Relaxed structures: PdNb2S6

In a sheet of PdNb2S6, a fraction x of the S atoms was replaced by Se. Every composition used one cell of 9 atoms with 6 of these sites, and the atoms and the in-plane lattice relaxed.

A sheet of PdNb2SeS5, relaxed in PBE (Quantum ESPRESSO):
9
Lattice="3.2999 0 0 -1.65 9.1663 0 0 0 16.7266" pbc="T T F"
S 1.65 7.697 6.505
S 0 1.975 7.1
S 1.65 4.735 7.051
Nb 0 6.427 7.876
Pd 1.65 9.152 8.363
Nb 1.65 2.767 8.801
S 0 4.461 9.598
S 1.65 7.165 9.617
Se 0 1.453 10.36

A sheet of PdNb2Se3S3, relaxed in PBE (Quantum ESPRESSO):
9
Lattice="3.3327 0 0 -1.6663 9.3088 0 0 0 16.7963" pbc="T T F"
S 1.666 7.839 6.617
Se 1.666 4.778 6.875
S 0 1.964 7.136
Nb 0 6.554 7.922
Pd 0 0.007 8.457
Nb 1.666 2.783 8.806
S 0 4.508 9.522
Se 1.666 7.266 9.841
Se 0 1.536 10.405

A sheet of PdNb2Se5S, relaxed in PBE (Quantum ESPRESSO):
9
Lattice="3.3714 0 0 -1.6857 9.4151 0 0 0 16.8659" pbc="T T F"
Se 1.686 7.928 6.509
Se 1.686 4.838 6.998
Se 0 2.005 7.051
Nb 0 6.612 8.015
Pd 1.686 9.413 8.493
Nb 1.686 2.832 8.897
S 0 4.543 9.603
Se 1.686 7.362 9.892
Se 0 1.542 10.439

A sheet of PdNb2Se6, relaxed in PBE (Quantum ESPRESSO):
9
Lattice="3.3923 0 0 -1.6962 9.5123 0 0 0 16.9007" pbc="T T F"
Se 1.696 8 6.483
Se 0 2.038 7.038
Se 1.696 4.892 7.094
Nb 0 6.709 8.005
Pd 0 0 8.45
Nb 1.696 2.803 8.896
Se 0 4.62 9.807
Se 1.696 7.475 9.863
Se 0 1.512 10.418
